Monoclinic CsSnBiI4Br2 from first principles

CsSnBiI4Br2 was derived from CsSnSbBr6 (P312) by replacing Sb by Bi, then rearranging the Sn and Bi atoms into a pattern of space group P-31c, then replacing 66.7% of the Br by I in an ordered pattern.

Method
PBEsol: plane-wave DFT (GPAW), gave the structure
HSE06: hybrid DFT (VASP), at the PBEsol geometry

Computing times, on virtual CPUs of a shared AMD EPYC server
Method | k-points | One run
PBEsol (GPAW) | 3×3×1 | 5.5 min on 6 CPUs
r2SCAN (VASP) | 3×3×1 | not given
TASK (VASP) | 3×3×1 | not given
r2SCAN50 (VASP) | 2×2×1 | not given
HSE06 (VASP) | 2×2×1 | not given
One run is the wall time to compute the 18-atom cell from scratch, at fixed geometry with those k-points, plus any analysis of its bands, orbitals and charges, which differs between methods.

Spin-orbit coupling is left out of the properties listed below, though the crystal holds Bi and I. The formation energy's elemental references include the Br2 molecule and the I2 molecule.

Structure
The crystal is monoclinic (Cc). Its primitive cell in fractional coordinates:
a, b, c = 7.626, 8.072, 16.18 Å; α, β, γ = 92.35°, 88.76°, 121.95°
I 0.3747 0.9616 0.1304
I 0.451 0.0006 0.6244
I 0.5591 0.5547 0.1244
I 0.6354 0.592 0.6304
I 0.9556 0.6685 0.3531
I 0.0545 0.718 0.8531
I 0.6261 0.035 0.3712
I 0.384 0.4139 0.8712
Br 0.9707 0.3813 0.1523
Br 0.0394 0.4156 0.6523
Br 0.7153 0.0252 0.8396
Br 0.2948 0.3149 0.3396
Sn 0.3121 0.6539 0.2553
Sn 0.698 0.3468 0.7553
Bi 0.3863 0.6989 0.7526
Bi 0.6238 0.3176 0.2526
Cs 0.971 0.0246 0.0211
Cs 0.0391 0.0586 0.5211

Properties
Method | Band gap (eV) | Formation energy (eV/atom) | Volume per atom (Å³) | Harmonic-mean electron mass (m_e)
PBEsol | 2.29 | −1.002 | 46.91 | 0.674
HSE06 | 3.04 | n/a | n/a | n/a

In PBEsol the gap is indirect; the valence edge is mainly I p and Sn s. r2SCAN50 typically makes a semiconductor's gap 2.2 eV too wide. The hybrid r2SCAN50 in the program VASP disagrees on the band gap, giving 5.19 eV. The machine-learned potential PET-OMAD-S+D3(BJ) has no result, as it relaxes the crystal to another structure.